Cubic ZrPtPdIn from first principles

The starting structure is a calculated one from the Alexandria database (agm001302728).

How was it computed?
r2SCAN: meta-GGA DFT (our DFT code), gave the structure
HSE06: hybrid DFT (our DFT code), relaxed for itself

Computing times, on virtual CPUs of a shared AMD EPYC server
Method | k-points | One run
r2SCAN (our DFT code) | 11×11×11 | 30 s on 1 CPU
r2SCAN (VASP) | 11×11×11 | not given
rMS-RPBEl (VASP) | 11×11×11 | not given
rSCAN (GPAW) | 11×11×11 | not given
HSE06 (our DFT code) | 9×9×9 | 57 s on 6 CPUs
HSE03 (our DFT code) | 9×9×9 | 35 s on 6 CPUs
One run is the wall time to compute the 4-atom cell from scratch, at fixed geometry with those k-points, plus any analysis of its bands, orbitals and charges, which differs between methods.

The plasma energy is the unscreened one, from the bands' slopes on the Fermi surface, which was sampled on a fine grid of its own, and not on the k-mesh. It is not the plasmon's energy, which is shifted by transitions between bands. Among metals that have been measured, Drude fits to optical data mostly come within 10% of such values for simple and noble metals. They are up to about 40% lower for transition metals and their compounds, and lower still for strongly correlated ones. Spin-orbit coupling can matter with Pt: in tests on metals with 5d elements, it lowered the plasma energy by 5% typically and 17% at most. The product ρλ of resistivity and mean free path follows from the Fermi surface alone, which was sampled on a fine grid of its own, and not on the k-mesh. It assumes one mean free path λ for all electrons, and gives neither ρ nor λ by itself. The smaller it is, the less resistivity a thin film's or wire's surfaces add. As a guide to real films it is rough: among metals that have been measured, fits to resistivity against thickness match it for some, and are larger for most, at times tenfold. Spin-orbit coupling can matter with Pt: in tests on W and Pt, it raised ρλ by 10 to 25%. HSE06 tends to make a metal's bands too wide and its moments too large, so a GGA is often nearer to measurement.

Where are the atoms?
The crystal is cubic (F-43m). Its primitive cell in POSCAR format:
ZrPtPdIn
1.0
0 3.2964 3.2964
3.2964 0 3.2964
3.2964 3.2964 0
Zr Pd In Pt
1 1 1 1
Direct
0 0 0
0.75 0.75 0.75
0.5 0.5 0.5
0.25 0.25 0.25

What does the calculation predict?
Property | Method and value
Formation energy (eV/atom) | r2SCAN gives −0.869, HSE06 gives −0.975
Volume per atom (Å³) | r2SCAN gives 17.91, HSE06 gives 17.84
Drude plasma energy (mean over directions), in eV | r2SCAN gives 4.59
Resistivity times mean free path, ρλ (mean over directions), in 10⁻¹⁶ Ω m² | r2SCAN gives 12.1

It has no band gap in r2SCAN. It has none in HSE06 or HSE03 either.

What is known of its stability?
At 0 K, PBEsol in our DFT code finds an imaginary vibration in a supercell of 256 atoms, which may only come from too few k-points, though HSE06 finds no imaginary vibration at the zone centre.